Relaxed structures: CaBr2

In CaBr2, one Br atom in 16 was replaced by Se or I. All runs used one cell of 24 atoms, in which the atoms and the lattice relaxed.

CaBr2 (Pnnm), relaxed in PBE+D4 (CP2K):
{"group": "Pnnm", "cell": {"a": 6.459, "b": 6.87, "c": 4.323}, "sites": [["Br", "4g", 0.2482, 0.6474, 0], ["Ca", "2a", 0, 0, 0]]}

Se substituting for Br in CaBr2 (Pnnm), 1 in 16, spin-polarized, relaxed in PBEsol (VASP):
24
Lattice="6.8356 -6.4373 0 -6.8769 -6.4807 0 -0.0207 -6.459 -8.599" pbc="T T T"
Br 0.995 -14.523 -6.472
Br -1.09 -11.357 -6.451
Br 5.781 -11.322 -6.484
Ca 3.433 -9.643 -6.455
Ca -3.454 -9.726 -6.444
Br 1.013 -8.088 -6.408
Ca -0.022 -12.909 -4.296
Br -4.514 -11.27 -4.255
Br 2.342 -11.248 -4.344
Br -2.37 -8.115 -4.304
Br 4.486 -8.093 -4.295
Ca -0.001 -6.45 -4.304
Ca 3.403 -9.704 -2.155
Br -5.843 -8.11 -2.191
Br -1.075 -11.344 -2.115
Ca -3.423 -9.665 -2.144
Br 1.016 -8.064 -2.127
Br -1.069 -4.898 -2.148
Br 4.433 -8.102 0
Br -2.553 -7.887 0
Ca 0.007 -6.442 0
Se -4.522 -4.884 0
Br 2.362 -4.75 0
Ca 0.004 -0.094 0

Se substituting for Br in CaBr2 (Pnnm), 1 in 16, spin-polarized, relaxed in PBE+D4 (CP2K):
24
Lattice="6.867 -6.4016 0 -6.9085 -6.4448 0 -0.0208 -6.4232 -8.6429" pbc="T T T"
Br 0.946 -14.497 -6.498
Br -1.039 -11.236 -6.49
Br 5.851 -11.209 -6.522
Ca -3.476 -9.687 -6.484
Ca 3.456 -9.579 -6.48
Br 0.971 -8.1 -6.434
Br 2.41 -11.249 -4.37
Ca -0.024 -12.83 -4.316
Br -4.478 -11.271 -4.273
Br -2.434 -8.014 -4.339
Br 4.454 -7.993 -4.303
Ca -0.003 -6.407 -4.326
Ca 3.411 -9.666 -2.159
Ca -3.432 -9.6 -2.163
Br -5.917 -8.122 -2.208
Br -1.018 -4.813 -2.153
Br -1.036 -11.231 -2.121
Br 0.967 -8.074 -2.145
Br 4.385 -7.997 0
Br -2.591 -7.788 0
Ca 0.032 -6.406 0
Se -4.531 -4.898 0
Br 2.434 -4.762 0
Ca -0.004 -0.113 0

I substituting for Br in CaBr2 (Pnnm), 1 in 16, relaxed in PBEsol (VASP):
24
Lattice="6.849 -6.5017 0 -6.935 -6.5915 0 -0.043 -6.5466 -8.6398" pbc="T T T"
Br 1.033 -14.613 -6.477
Br -1.138 -11.512 -6.466
Br 5.667 -11.538 -6.473
Ca 3.36 -9.8 -6.499
Br 0.998 -8.134 -6.474
Ca -3.453 -9.774 -6.392
Br 4.52 -8.203 -4.405
Ca -0.058 -13.074 -4.319
Br -4.625 -11.373 -4.318
Br 2.267 -11.328 -4.322
Ca -0.015 -6.527 -4.321
Br -2.372 -8.248 -4.235
Br -1.225 -11.583 -2.167
Ca 3.439 -9.729 -2.248
Br -5.894 -8.179 -2.165
Br 1.076 -8.066 -2.163
Br -1.095 -4.965 -2.174
Ca -3.532 -9.845 -2.141
Br -2.33 -8.352 0
Br 4.415 -8.23 0
Ca 6.722 -6.584 0
Ca -0.055 -6.539 0
I -4.512 -4.995 0
Br 2.282 -4.803 0

I substituting for Br in CaBr2 (Pnnm), 1 in 16, relaxed in PBE+D4 (CP2K):
24
Lattice="6.872 -6.4568 0 -6.9471 -6.5342 0 -0.0376 -6.4955 -8.6728" pbc="T T T"
Br 0.949 -14.612 -6.495
Br -1.045 -11.343 -6.494
Br 5.787 -11.334 -6.475
Ca 3.362 -9.727 -6.511
Br 0.924 -8.139 -6.517
Ca -3.458 -9.698 -6.435
Br 4.435 -8.047 -4.407
Ca -0.05 -12.983 -4.336
Br -4.544 -11.374 -4.341
Br 2.365 -11.335 -4.332
Br -2.475 -8.086 -4.266
Ca -0.012 -6.488 -4.337
Br -1.123 -11.373 -2.198
Ca -3.548 -9.766 -2.162
Ca 3.452 -9.659 -2.238
Br -5.985 -8.178 -2.156
Br 0.987 -8.117 -2.177
Br -1.007 -4.847 -2.179
Br -2.353 -8.273 0
Br 4.36 -8.064 0
Ca -0.037 -6.496 0
Ca 6.737 -6.477 0
I -4.429 -5.038 0
Br 2.379 -4.858 0
